Relaxed structures: Li2TaNbO6

One point defect at a time was put into Li2TaNbO6: Li vacancy; Nb-on-Li antisite. The perfect cell has 30 atoms. Its lattice was held, and the atoms relaxed.

A neutral Li vacancy in Li2TaNbO6 (Amm2), 30-atom cell, spin-polarized, relaxed in PBE (VASP):
29
Lattice="5.6739 -3.3174 3.8167 -5.6739 3.3174 3.8167 -5.6739 -6.6348 0" pbc="T T T"
O -0.016 -3.26 1.432
O -5.451 -3.333 1.55
O -3.062 -6.612 2.24
O -2.817 -0.058 2.372
Ta -0.004 -3.301 3.247
Ta -5.633 -3.315 3.329
O 4.239 -4.625 3.734
Li -1.391 0.03 3.727
O -4.284 2.031 3.676
O -1.422 -8.761 3.778
Li 1.215 -6.643 3.758
O -7.096 -4.584 3.807
O 1.418 -4.572 3.76
O -7.084 -2.045 3.826
Li -4.262 -0.002 3.83
Li -4.057 -6.627 3.877
O -1.413 -4.512 3.867
O 1.42 -2.058 3.879
O -4.227 -2.036 3.95
O -1.399 -2.012 3.895
Li -7.12 -0.021 3.913
O -4.231 -4.568 3.995
Nb -8.554 -3.312 4.314
Nb 2.848 -3.326 4.399
Nb -2.803 -3.303 4.522
O -0.027 -0.008 5.106
O -2.808 -3.317 6.315
Ta -0.033 -0.031 6.936
O -4.294 -5.388 7.454

A neutral Nb-on-Li antisite in Li2TaNbO6 (Amm2), 30-atom cell, relaxed in PBE (VASP):
30
Lattice="5.6739 -3.3174 3.8167 -5.6739 3.3174 3.8167 -5.6739 -6.6348 0" pbc="T T T"
O -5.675 -3.268 1.379
O -2.858 0.058 2.414
O -2.811 -6.607 2.453
Ta 0.045 -3.221 3.093
Ta -5.682 -3.324 3.267
Li 1.463 -6.418 3.664
O -1.242 -4.656 3.707
O -1.499 -2.181 3.7
O 1.346 -1.915 3.671
O -1.262 -8.588 3.76
O -4.413 -4.691 3.771
O 1.468 -4.42 3.805
O -9.894 -2.078 3.831
Li -1.466 -0.177 3.838
Li -4.225 -0.148 3.804
Li -7.084 0.109 3.841
O -4.202 2.034 3.826
O -7.11 -4.579 3.86
O 4.224 -4.496 3.912
O -4.249 -2.181 3.853
O -7.077 -2.053 3.896
Nb -1.559 -6.611 3.97
Li -4.352 -6.622 4.085
Nb -2.818 -3.579 4.431
Nb -8.509 -3.303 4.394
Nb 2.829 -3.081 4.464
O -5.622 0.029 5.099
O -0.139 -0.148 5.271
O -2.743 -3.366 6.194
Ta 0.006 -0.089 7.063
